Relaxed structures: Hf5Al2C3

One point defect at a time was put into Hf5Al2C3: C vacancy (site 2 of 2); Al vacancy; Hf interstitial. The perfect cell has 30 atoms. Its lattice was held, and the atoms relaxed.

A neutral C vacancy (site 2 of 2) in Hf5Al2C3 (R-3m), 30-atom cell, relaxed in PBE (VASP):
{"group": "C2/m", "cell": {"a": 5.687, "b": 9.85, "c": 17.145, "beta": 96.35}, "sites": [["Al", "4i", 0.0929, 0.5, 0.7891], ["Al", "8j", 0.098, 0.1682, 0.7891], ["C", "4g", 0, 0.3333, 0], ["C", "4i", 0.1395, 0, 0.4184], ["C", "8j", 0.1396, 0.3333, 0.4188], ["Hf", "2d", 0, 0.5, 0.5], ["Hf", "4h", 0, 0.1669, 0.5], ["Hf", "4i", 0.18, 0.5, 0.0742], ["Hf", "4i", 0.2167, 0, 0.6503], ["Hf", "8j", 0.1972, 0.1723, 0.0742], ["Hf", "8j", 0.2169, 0.3334, 0.6505]]}

A neutral Hf interstitial in Hf5Al2C3 (R-3m), 30-atom cell, relaxed in PBE (VASP):
31
Lattice="0 5.6872 0 -4.9252 2.8436 0 0 -1.8957 17.0403" pbc="T T T"
C -1.477 2.693 0.136
C -3.143 5.517 0.125
C -4.789 8.369 0.124
Hf -1.497 0.78 1.353
Hf -3.144 3.633 1.354
Hf -4.77 6.479 1.373
Al -3.127 1.74 3.626
Al -4.776 4.566 3.623
Al -1.504 4.586 3.623
Hf -1.496 0.788 5.909
Hf -3.138 3.629 5.904
Hf -4.782 6.473 5.898
C -4.781 2.681 7.07
C -1.496 2.682 7.07
C -3.139 5.526 7.068
Hf -3.145 1.739 8.442
Hf -4.776 4.579 8.435
Hf -1.495 4.57 8.441
C -1.483 0.794 9.791
C -3.141 3.617 9.799
C -4.791 6.477 9.799
Hf -3.117 5.536 10.929
Hf -4.799 2.699 10.996
Hf -1.49 2.657 10.995
Al -1.511 0.783 13.467
Al -3.561 2.177 13.454
Al -1.337 4 13.453
Hf -4.122 4.97 13.458
Hf -4.802 2.705 15.905
Hf -1.487 2.652 15.905
Hf -3.108 5.543 15.967
